Relaxed structures: TaMn

In TaMn, every Ta atom was replaced by Co, Zn or Nb. Each began in the structure of TaMn, and the atoms and the lattice relaxed within its symmetry.

TaMn (Pm-3m), relaxed in LAK (VASP):
{"group": "Pm-3m", "cell": {"a": 3.091}, "sites": [["Mn", "1b", 0.5, 0.5, 0.5], ["Ta", "1a", 0, 0, 0]]}

TaMn (Pm-3m), relaxed in SCAN+rVV10 (VASP):
{"group": "Pm-3m", "cell": {"a": 3.024}, "sites": [["Mn", "1b", 0.5, 0.5, 0.5], ["Ta", "1a", 0, 0, 0]]}

TaMn (Pm-3m), relaxed in HSE06 (our DFT code):
{"group": "Pm-3m", "cell": {"a": 3.045}, "sites": [["Mn", "1b", 0.5, 0.5, 0.5], ["Ta", "1a", 0, 0, 0]]}

TaMn (Pm-3m), relaxed in vdW-DF (SIESTA):
{"group": "Pm-3m", "cell": {"a": 3.09}, "sites": [["Mn", "1b", 0.5, 0.5, 0.5], ["Ta", "1a", 0, 0, 0]]}

CoMn (Pm-3m), spin-polarized, relaxed in LAK (VASP) (doubtful):
{"group": "Pm-3m", "cell": {"a": 2.952}, "sites": [["Co", "1a", 0, 0, 0], ["Mn", "1b", 0.5, 0.5, 0.5]]}

CoMn (Pm-3m), spin-polarized, relaxed in SCAN+rVV10 (VASP):
{"group": "Pm-3m", "cell": {"a": 2.833}, "sites": [["Co", "1a", 0, 0, 0], ["Mn", "1b", 0.5, 0.5, 0.5]]}

CoMn (Pm-3m), spin-polarized, relaxed in vdW-DF (SIESTA):
{"group": "Pm-3m", "cell": {"a": 2.897}, "sites": [["Co", "1a", 0, 0, 0], ["Mn", "1b", 0.5, 0.5, 0.5]]}

ZnMn (Pm-3m), spin-polarized, relaxed in LAK (VASP):
{"group": "Pm-3m", "cell": {"a": 3.127}, "sites": [["Mn", "1b", 0.5, 0.5, 0.5], ["Zn", "1a", 0, 0, 0]]}

ZnMn (Pm-3m), spin-polarized, relaxed in SCAN+rVV10 (VASP):
{"group": "Pm-3m", "cell": {"a": 3.033}, "sites": [["Mn", "1b", 0.5, 0.5, 0.5], ["Zn", "1a", 0, 0, 0]]}

ZnMn (Pm-3m), spin-polarized, relaxed in HSE06 (our DFT code):
{"group": "Pm-3m", "cell": {"a": 3.144}, "sites": [["Mn", "1b", 0.5, 0.5, 0.5], ["Zn", "1a", 0, 0, 0]]}

ZnMn (Pm-3m), spin-polarized, relaxed in vdW-DF (SIESTA):
{"group": "Pm-3m", "cell": {"a": 3.045}, "sites": [["Mn", "1b", 0.5, 0.5, 0.5], ["Zn", "1a", 0, 0, 0]]}

NbMn (Pm-3m), relaxed in LDA (GPAW):
{"group": "Pm-3m", "cell": {"a": 3.001}, "sites": [["Mn", "1b", 0.5, 0.5, 0.5], ["Nb", "1a", 0, 0, 0]]}

NbMn (Pm-3m), relaxed in LAK (VASP):
{"group": "Pm-3m", "cell": {"a": 3.111}, "sites": [["Mn", "1b", 0.5, 0.5, 0.5], ["Nb", "1a", 0, 0, 0]]}

NbMn (Pm-3m), relaxed in SCAN+rVV10 (VASP):
{"group": "Pm-3m", "cell": {"a": 3.039}, "sites": [["Mn", "1b", 0.5, 0.5, 0.5], ["Nb", "1a", 0, 0, 0]]}

NbMn (Pm-3m), relaxed in HSE06 (our DFT code):
{"group": "Pm-3m", "cell": {"a": 3.043}, "sites": [["Mn", "1b", 0.5, 0.5, 0.5], ["Nb", "1a", 0, 0, 0]]}

NbMn (Pm-3m), relaxed in vdW-DF (SIESTA):
{"group": "Pm-3m", "cell": {"a": 3.099}, "sites": [["Mn", "1b", 0.5, 0.5, 0.5], ["Nb", "1a", 0, 0, 0]]}

ZnMn (Pm-3m), held on the lattice of TaMn, spin-polarized, relaxed in r2SCAN (our DFT code):
{"group": "Pm-3m", "cell": {"a": 3.045}, "sites": [["Mn", "1b", 0.5, 0.5, 0.5], ["Zn", "1a", 0, 0, 0]]}

ZnMn (Pm-3m), held on the lattice of TaMn, spin-polarized, relaxed in PBEsol (our DFT code):
{"group": "Pm-3m", "cell": {"a": 3.026}, "sites": [["Mn", "1b", 0.5, 0.5, 0.5], ["Zn", "1a", 0, 0, 0]]}

ZnMn (Pm-3m), held on the lattice of TaMn, spin-polarized, relaxed in LAK (VASP):
{"group": "Pm-3m", "cell": {"a": 3.091}, "sites": [["Mn", "1b", 0.5, 0.5, 0.5], ["Zn", "1a", 0, 0, 0]]}

ZnMn (Pm-3m), held on the lattice of TaMn, spin-polarized, relaxed in SCAN+rVV10 (VASP):
{"group": "Pm-3m", "cell": {"a": 3.024}, "sites": [["Mn", "1b", 0.5, 0.5, 0.5], ["Zn", "1a", 0, 0, 0]]}

ZnMn (Pm-3m), held on the lattice of TaMn, spin-polarized, relaxed in HSE06 (our DFT code):
{"group": "Pm-3m", "cell": {"a": 3.045}, "sites": [["Mn", "1b", 0.5, 0.5, 0.5], ["Zn", "1a", 0, 0, 0]]}

ZnMn (Pm-3m), held on the lattice of TaMn, spin-polarized, relaxed in vdW-DF (SIESTA):
{"group": "Pm-3m", "cell": {"a": 3.09}, "sites": [["Mn", "1b", 0.5, 0.5, 0.5], ["Zn", "1a", 0, 0, 0]]}
